Relaxed structures: LaTi2BiO6

Biaxial strain was applied to LaTi2BiO6 in the (0001) plane. Positive strain is tensile. The atoms and the rest of the lattice relaxed, so that the only stress is the imposed one.

LaTi2BiO6 (R32), -0.8% biaxial strain in the (0001) plane, relaxed in r2SCAN (VASP):
{"group": "R32", "cell": {"a": 5.644, "c": 13.23}, "sites": [["Bi", "3a", 0, 0, 0], ["La", "3b", 0, 0, 0.5], ["O", "9d", 0, 0.4315, 0], ["O", "9e", 0, 0.5686, 0.5], ["Ti", "6c", 0, 0, 0.2467]]}

LaTi2BiO6 (R32), -0.8% biaxial strain in the (0001) plane, relaxed in PBEsol (GPAW):
{"group": "R32", "cell": {"a": 5.61, "c": 13.176}, "sites": [["Bi", "3a", 0, 0, 0], ["La", "3b", 0, 0, 0.5], ["O", "9d", 0, 0.4338, 0], ["O", "9e", 0, 0.5668, 0.5], ["Ti", "6c", 0, 0, 0.2473]]}

LaTi2BiO6 (R32), +0.8% biaxial strain in the (0001) plane, relaxed in r2SCAN (VASP):
{"group": "R32", "cell": {"a": 5.736, "c": 12.948}, "sites": [["Bi", "3a", 0, 0, 0], ["La", "3b", 0, 0, 0.5], ["O", "9d", 0, 0.4262, 0], ["O", "9e", 0, 0.5747, 0.5], ["Ti", "6c", 0, 0, 0.2445]]}

LaTi2BiO6 (R32), +0.8% biaxial strain in the (0001) plane, relaxed in PBEsol (GPAW):
{"group": "R32", "cell": {"a": 5.7, "c": 12.893}, "sites": [["Bi", "3a", 0, 0, 0], ["La", "3b", 0, 0, 0.5], ["O", "9d", 0, 0.4287, 0], ["O", "9e", 0, 0.5728, 0.5], ["Ti", "6c", 0, 0, 0.2454]]}

LaTi2BiO6 (R32), +1.6% biaxial strain in the (0001) plane, relaxed in r2SCAN (VASP):
{"group": "R32", "cell": {"a": 5.781, "c": 12.838}, "sites": [["Bi", "3a", 0, 0, 0], ["La", "3b", 0, 0, 0.5], ["O", "9d", 0, 0.4246, 0], ["O", "9e", 0, 0.5768, 0.5], ["Ti", "6c", 0, 0, 0.2436]]}

LaTi2BiO6 (R32), +1.6% biaxial strain in the (0001) plane, relaxed in PBEsol (GPAW):
{"group": "R32", "cell": {"a": 5.746, "c": 12.78}, "sites": [["Bi", "3a", 0, 0, 0], ["La", "3b", 0, 0, 0.5], ["O", "9d", 0, 0.4269, 0], ["O", "9e", 0, 0.575, 0.5], ["Ti", "6c", 0, 0, 0.2445]]}

LaTi2BiO6 (R32), +1.6% biaxial strain in the (0001) plane, other dimensions held, relaxed in r2SCAN (VASP):
{"group": "R32", "cell": {"a": 5.781, "c": 13.08}, "sites": [["Bi", "3a", 0, 0, 0], ["La", "3b", 0, 0, 0.5], ["O", "9d", 0, 0.4257, 0], ["O", "9e", 0, 0.5753, 0.5], ["Ti", "6c", 0, 0, 0.2442]]}

LaTi2BiO6 (R32), +1.6% biaxial strain in the (0001) plane, other dimensions held, relaxed in PBEsol (GPAW):
{"group": "R32", "cell": {"a": 5.746, "c": 13.024}, "sites": [["Bi", "3a", 0, 0, 0], ["La", "3b", 0, 0, 0.5], ["O", "9d", 0, 0.4286, 0], ["O", "9e", 0, 0.5732, 0.5], ["Ti", "6c", 0, 0, 0.2452]]}
